Relaxed structures: SnPtO4

In SnPtO4, every Sn atom was replaced by Si or Ge. Each began in the structure of SnPtO4, and the atoms and the lattice relaxed within its symmetry.

SnPtO4 (Cmmm), relaxed in optB88-vdW (SIESTA):
{"group": "Cmmm", "cell": {"a": 6.626, "b": 6.706, "c": 3.273}, "sites": [["O", "4g", 0.1968, 0.5, 0], ["O", "4j", 0, 0.1829, 0.5], ["Pt", "2a", 0, 0, 0], ["Sn", "2c", 0, 0.5, 0.5]]}

SiPtO4 (Cmmm), relaxed in PBEsol (Quantum ESPRESSO):
{"group": "Cmmm", "cell": {"a": 6.176, "b": 6.203, "c": 2.91}, "sites": [["O", "4h", 0.2147, 0, 0.5], ["O", "4i", 0, 0.3213, 0], ["Pt", "2a", 0, 0, 0], ["Si", "2c", 0, 0.5, 0.5]]}

SiPtO4 (Cmmm), relaxed in optB88-vdW (SIESTA):
{"group": "Cmmm", "cell": {"a": 6.234, "b": 6.284, "c": 2.962}, "sites": [["O", "4h", 0.2143, 0, 0.5], ["O", "4i", 0, 0.3213, 0], ["Pt", "2a", 0, 0, 0], ["Si", "2c", 0, 0.5, 0.5]]}

GePtO4 (Cmmm), relaxed in PBEsol (Quantum ESPRESSO):
{"group": "Cmmm", "cell": {"a": 6.316, "b": 6.32, "c": 3.039}, "sites": [["Ge", "2c", 0, 0.5, 0.5], ["O", "4h", 0.2008, 0, 0.5], ["O", "4i", 0, 0.3144, 0], ["Pt", "2a", 0, 0, 0]]}

GePtO4 (Cmmm), relaxed in optB88-vdW (SIESTA):
{"group": "Cmmm", "cell": {"a": 6.411, "b": 6.423, "c": 3.103}, "sites": [["Ge", "2c", 0, 0.5, 0.5], ["O", "4h", 0.1991, 0, 0.5], ["O", "4i", 0, 0.3136, 0], ["Pt", "2a", 0, 0, 0]]}

GePtO4 (Cmmm), held on the lattice of SnPtO4, relaxed in r2SCAN (VASP):
{"group": "Cmmm", "cell": {"a": 6.552, "b": 6.61, "c": 3.207}, "sites": [["Ge", "2c", 0, 0.5, 0.5], ["O", "4g", 0.1833, 0.5, 0], ["O", "4j", 0, 0.1976, 0.5], ["Pt", "2a", 0, 0, 0]]}

GePtO4 (Cmmm), held on the lattice of SnPtO4, relaxed in PBEsol (Quantum ESPRESSO):
{"group": "Cmmm", "cell": {"a": 6.525, "b": 6.593, "c": 3.208}, "sites": [["Ge", "2c", 0, 0.5, 0.5], ["O", "4g", 0.185, 0.5, 0], ["O", "4j", 0, 0.1939, 0.5], ["Pt", "2a", 0, 0, 0]]}

GePtO4 (Cmmm), held on the lattice of SnPtO4, relaxed in optB88-vdW (SIESTA):
{"group": "Cmmm", "cell": {"a": 6.623, "b": 6.703, "c": 3.273}, "sites": [["Ge", "2c", 0, 0.5, 0.5], ["O", "4g", 0.1863, 0.5, 0], ["O", "4j", 0, 0.1919, 0.5], ["Pt", "2a", 0, 0, 0]]}
